Tetragonal Bi2OSI2 from first principles

Bi2OSI2 was derived from Bi2OSBr2 (P-4m2; itself made from BiOCl by substitution) by replacing Br by I.

Method
Our DFT code relaxed the cell in PBE+D3(BJ), with our DFT code's soft PAW datasets, plane waves to 420 eV, Gaussian smearing of 0.02 eV. That geometry also served for the hybrid HSE03 (VASP). A copy was also relaxed with the machine-learned potential MACE-MPA-0+D3(BJ).

Computing times, on virtual CPUs of a shared Intel Xeon (Granite Rapids) server
Method | k-points | One run
PBE+D3(BJ) (our DFT code) | 6×6×3 | 38 s on 1 CPU
r2SCAN+D4 (our DFT code) | 6×6×3 | 40 s on 1 CPU
HSE03 (VASP) | 4×4×2 | not given
MACE-MPA-0+D3(BJ) | n/a | under 1 s on 1 CPU
One run is the wall time to compute the 6-atom cell from scratch, at fixed geometry with those k-points, plus any analysis of its bands, orbitals and charges, which differs between methods.

A machine-learned potential finds that this structure, once disturbed, distorts and gains at least 114 meV per atom. Spin-orbit coupling is left out of the properties listed below, though the crystal holds Bi and I. The formation energy's elemental references include the I2 molecule and the S8 molecule.

Properties
Band gap (eV): PBE+D3(BJ) gives 1.23, HSE03 gives 1.69
Formation energy (eV/atom): PBE+D3(BJ) gives −0.737, MACE-MPA-0+D3(BJ) gives −0.783
Volume per atom (Å³): PBE+D3(BJ) gives 26.72, MACE-MPA-0+D3(BJ) gives 27.14
Harmonic-mean electron mass (m_e): PBE+D3(BJ) gives 0.210
Harmonic-mean hole mass (m_e): PBE+D3(BJ) gives 0.88

In PBE+D3(BJ) the gap is indirect; the valence edge is mainly I p; the conduction edge is mainly Bi p.

Stability
At 0 K, PBE+D3(BJ) finds it unstable, with imaginary vibration at the zone centre (down to 85i cm⁻¹).

Structure
The crystal is tetragonal (P-4m2). Its primitive cell in POSCAR format:
Bi2OSI2
1.0
4.2969 0 0
0 4.2969 0
0 0 8.6845
O S I Bi
1 1 2 2
Direct
0 0 0
0.5 0.5 0
0.5 0 0.6513
0 0.5 0.3487
0 0.5 0.8346
0.5 0 0.1654